TiVSi2 (Pmmm)

The starting structure is that of TiSi (Pmm2), with 1/2 of the Ti replaced by V in one ordered arrangement.

Structure relaxed by PBE in a DFT program. Relaxed separately: the machine-learned potential PET-MAD-S 1.6 and r2SCAN.

Computing times, on virtual CPUs of a shared Intel Xeon (Granite Rapids) server
Method | k-points | One run
PBE | 11×10×9 | 23 s on 1 CPU
r2SCAN | 11×10×9 | 70 s on 1 CPU
PET-MAD-S 1.6 | n/a | under 1 s on 1 CPU
One run is the wall time to compute the 4-atom cell from scratch, at fixed geometry with those k-points, plus any analysis of its bands, orbitals and charges, which differs between methods.

The density of states is a broadened average over interpolated bands, and can be 20% or more from the value at the Fermi level itself. The Fermi velocity is from interpolated bands, which at times puts it 10 to 20% too low.

The crystal is orthorhombic (Pmmm). Its primitive cell in extended XYZ format, in Å:
4
Lattice="3.4431 0 0 0 3.7713 0 0 0 4.2492" pbc="T T T"
Si 0 1.886 2.34
Si 1.722 1.886 0.216
Ti 0 0 0.216
V 1.722 0 2.34

Property | PBE | PET-MAD-S 1.6 | r2SCAN
Formation energy (eV/atom) | −0.414 | −0.410 | −0.420
Volume per atom (Å³) | 13.79 | 13.58 | 13.54
Bulk modulus (GPa) | 147 | 148 | 156
Density of states at E_F (states/eV per atom) | 0.70 | n/a | 0.64
Shear modulus (GPa) | 57 | 70 | 65
Debye temperature from elasticity (K) | 487 | 535 | 517
Highest phonon at Γ (cm⁻¹) | 427 | 442 | 443
Mean Fermi velocity (10⁵ m/s) | 3.7 | n/a | 4.0

It has no band gap in PBE, and the states at the Fermi level are mainly V d and Ti d.

At 0 K, PBE finds no imaginary vibration at the zone centre, though PET-MAD-S 1.6 finds it unstable, with imaginary vibration in a supercell of 64 atoms (down to 54i cm⁻¹).